Relaxed structures: Ta3Sn

Biaxial strain was applied to Ta3Sn in the (001) plane. Positive strain is tensile. The atoms and the rest of the lattice relaxed, so that the only stress is the imposed one.

Ta3Sn (Pm-3n), -1.2% biaxial strain in the (001) plane, relaxed in PBEsol (VASP):
{"group": "P4_2/mmc", "cell": {"a": 5.2, "c": 5.32}, "sites": [["Sn", "2c", 0, 0.5, 0], ["Ta", "2e", 0, 0, 0.25], ["Ta", "4k", 0.2469, 0.5, 0.5]]}

Ta3Sn (Pm-3n), +1.2% biaxial strain in the (001) plane, relaxed in PBEsol (VASP):
{"group": "P4_2/mmc", "cell": {"a": 5.326, "c": 5.208}, "sites": [["Sn", "2c", 0, 0.5, 0], ["Ta", "2e", 0, 0, 0.25], ["Ta", "4k", 0.2532, 0.5, 0.5]]}

Ta3Sn (Pm-3n), +2.4% biaxial strain in the (001) plane, relaxed in PBEsol (VASP):
{"group": "P4_2/mmc", "cell": {"a": 5.39, "c": 5.169}, "sites": [["Sn", "2c", 0, 0.5, 0], ["Ta", "2e", 0, 0, 0.25], ["Ta", "4k", 0.255, 0.5, 0.5]]}

Ta3Sn (Pm-3n), +2.4% biaxial strain in the (001) plane, other dimensions held, relaxed in PBEsol (VASP):
{"group": "P4_2/mmc", "cell": {"a": 5.39, "c": 5.263}, "sites": [["Sn", "2c", 0, 0.5, 0], ["Ta", "2e", 0, 0, 0.25], ["Ta", "4k", 0.2533, 0.5, 0.5]]}
